Relaxed structures: Pb2CdSnSe4

In Pb2CdSnSe4, one Cd atom in 4 was replaced by Al or Cu. All runs used one cell of 32 atoms, in which the atoms and the lattice relaxed.

Al substituting for Cd in Pb2CdSnSe4 (P2/m), 1 in 4, relaxed in r2SCAN:
32
Lattice="4.953 0 7.0236 -7.4065 8.426 -0.0324 -7.4065 -8.426 -0.0324" pbc="T T T"
Se -2.48 -4.063 1.806
Se -6.237 -2.098 1.823
Se -9.886 -0.15 1.774
Se -6.237 6.31 1.823
Se -6.297 -6.32 1.859
Se -6.317 2.106 1.876
Se -2.267 0.269 2.061
Se -2.267 3.944 2.061
Al -0.922 2.106 3.287
Cd -8.611 -2.209 3.428
Cd -8.668 2.106 3.448
Sn -4.909 -4.177 3.465
Cd -1.204 -2.004 3.461
Sn -4.926 0.02 3.49
Sn -4.926 4.192 3.49
Sn -4.909 8.389 3.465
Se -0.191 0.259 4.945
Se -0.191 3.953 4.945
Se -3.617 -6.32 5.122
Se -3.659 -2.1 5.144
Se -3.659 6.313 5.144
Se 0.006 -4.062 5.183
Se -7.4 -0.152 5.151
Se -3.825 2.106 5.257
Pb -6.124 2.106 6.913
Pb -2.451 -4.195 6.978
Pb -6.147 -2.096 6.957
Pb 1.259 -2.117 6.989
Pb -2.443 0.02 6.974
Pb 1.266 2.106 6.991
Pb -2.443 4.193 6.974
Pb -2.451 8.407 6.978

Al substituting for Cd in Pb2CdSnSe4 (P2/m), 1 in 4, relaxed in PBEsol:
32
Lattice="4.8489 0 6.9665 -7.2516 8.2953 -0.0316 -7.2516 -8.2953 -0.0316" pbc="T T T"
Se -2.412 -4.052 1.794
Se -6.087 -2.066 1.816
Se -9.663 -0.096 1.763
Se -6.147 2.074 1.847
Se -6.087 6.214 1.816
Se -6.176 -6.222 1.857
Se -2.261 0.205 2.011
Se -2.261 3.942 2.011
Al -1.023 2.074 3.33
Sn -4.824 -4.136 3.446
Cd -8.448 -2.119 3.411
Cd -1.196 -2.029 3.443
Cd -8.474 2.074 3.428
Sn -4.824 8.283 3.446
Sn -4.817 0.012 3.464
Sn -4.817 4.136 3.464
Se -0.161 0.197 4.907
Se -0.161 3.95 4.907
Se -3.553 -6.222 5.086
Se -0.009 -4.05 5.119
Se -3.583 -2.078 5.099
Se -7.26 -0.098 5.087
Se -3.612 2.074 5.135
Se -3.583 6.226 5.099
Pb -2.396 -4.137 6.934
Pb -6.027 -2.106 6.905
Pb 1.225 -2.042 6.937
Pb -2.39 0.005 6.927
Pb -5.977 2.074 6.853
Pb 1.222 2.074 6.942
Pb -2.39 4.142 6.927
Pb -2.396 8.285 6.934
